Computed properties of Li6Sn2SiF18 (P3)

This crystal was modelled from Li2GeF6 (P321) by replacing Ge by Sn, then replacing 33.3% of the Sn by Si in an ordered pattern.

The geometry is from HSE06 (our DFT code, 420 eV cutoff) under symmetry constraints. Single-point runs followed with G0W0@HSE06 (VASP). Values from r2SCAN (our DFT code) follow a separate relaxation.

Computing times, on virtual CPUs of a shared Intel Xeon server
Method | k-points | One run
HSE06 (our DFT code) | 3×3×4 | 7 min on 8 CPUs
r2SCAN (our DFT code) | 3×3×4 | 1.8 min on 4 CPUs
r2SCAN+D3(BJ) (our DFT code) | 3×3×4 | 2.1 min on 2 CPUs
r2SCAN0 (our DFT code) | 2×2×3 | 4.1 min on 4 CPUs
G0W0@HSE06 (VASP) | 1×1×2 | not given
evGW0@PBEsol (VASP) | 1×1×2 | not given
One run is the wall time to compute the 27-atom cell from scratch, at fixed geometry with those k-points, plus any analysis of its bands, orbitals and charges, which differs between methods. Semilocal runs correct the energies, forces and stresses of HSE06 (our DFT code) for a coarse k-mesh, and a single run's time leaves them out.

The G0W0@HSE06 gap is rough, as its basis and k-mesh aren't fully converged.

Band gap (eV): HSE06 gives 8.21, G0W0@HSE06 gives 11.27, r2SCAN gives 6.61
Formation energy (eV/atom): HSE06 gives −2.980, r2SCAN gives −3.096
Volume per atom (Å³): HSE06 gives 11.16, r2SCAN gives 10.77
Harmonic-mean electron mass (m_e): HSE06 gives 0.920, r2SCAN gives 0.965

The self-consistent evGW0@PBEsol in the program VASP gives a band gap of 10.97 eV.

Its HSE06 energy of mixing from Li2SnF6 and Li2SiF6 in the P321 structure is +6 meV/atom.

data_Li6Sn2SiF18
_symmetry_space_group_name_H-M 'P3'
_symmetry_Int_Tables_number 143
_cell_length_a 8.626
_cell_length_b 8.626
_cell_length_c 4.678
_cell_angle_alpha 90
_cell_angle_beta 90
_cell_angle_gamma 120
loop_
_atom_site_label
_atom_site_fract_x
_atom_site_fract_y
_atom_site_fract_z
Li1 0.3094 0.2973 0.0087
Li2 0.3859 0.0188 0.4882
F1 0.1075 0.2166 0.7502
F2 0.4798 0.2345 0.798
F3 0.2268 0.4494 0.214
F4 0.1124 0.5658 0.7461
F5 0.5838 0.1472 0.2108
F6 0.2218 0.1011 0.2866
Si1 0.6667 0.3333 0.0023
Sn1 0.3333 0.6667 0.975
Sn2 0 0 0.5144